Relaxed structures: PdSe2

One point defect at a time was put into PdSe2: Se vacancy; Pd-on-Se antisite; Se-on-Pd antisite. The perfect cell has 24 atoms. Its lattice was held, and the atoms relaxed.

A neutral Se vacancy in PdSe2 (Pa-3), 24-atom cell, relaxed in PBEsol (VASP):
{"group": "R3", "cell": {"a": 8.702, "c": 21.314}, "sites": [["Pd", "3a", 0, 0, 0.0012], ["Pd", "3a", 0, 0, 0.5012], ["Pd", "9b", 0.0047, 0.5021, 0.0008], ["Pd", "9b", 0.0093, 0.5045, 0.5007], ["Se", "3a", 0, 0, 0.2978], ["Se", "3a", 0, 0, 0.688], ["Se", "3a", 0, 0, 0.8006], ["Se", "9b", 0.0073, 0.7466, 0.5642], ["Se", "9b", 0.013, 0.7587, 0.0679], ["Se", "9b", 0.0882, 0.4078, 0.1041], ["Se", "9b", 0.0896, 0.4096, 0.6017]]}

A neutral Pd-on-Se antisite in PdSe2 (Pa-3), 24-atom cell, relaxed in PBEsol (VASP):
{"group": "R3", "cell": {"a": 8.702, "c": 21.314}, "sites": [["Pd", "3a", 0, 0, 0.001], ["Pd", "3a", 0, 0, 0.1847], ["Pd", "3a", 0, 0, 0.5027], ["Pd", "9b", 0.0042, 0.504, 0.0015], ["Pd", "9b", 0.0163, 0.5049, 0.5002], ["Se", "3a", 0, 0, 0.2973], ["Se", "3a", 0, 0, 0.6878], ["Se", "3a", 0, 0, 0.8014], ["Se", "9b", 0.0068, 0.7447, 0.5646], ["Se", "9b", 0.0145, 0.7615, 0.0688], ["Se", "9b", 0.0881, 0.4123, 0.1039], ["Se", "9b", 0.0915, 0.4087, 0.6027]]}

A neutral Se-on-Pd antisite in PdSe2 (Pa-3), 24-atom cell, relaxed in PBEsol (VASP):
{"group": "R-3", "cell": {"a": 8.702, "c": 21.314}, "sites": [["Pd", "3b", 0, 0, 0.5], ["Pd", "9d", 0, 0.5, 0.5], ["Pd", "9e", 0, 0.5, 0], ["Se", "3a", 0, 0, 0], ["Se", "6c", 0, 0, 0.1917], ["Se", "6c", 0, 0, 0.3073], ["Se", "18f", 0.0115, 0.2705, 0.0673], ["Se", "18f", 0.0118, 0.2557, 0.5643]]}
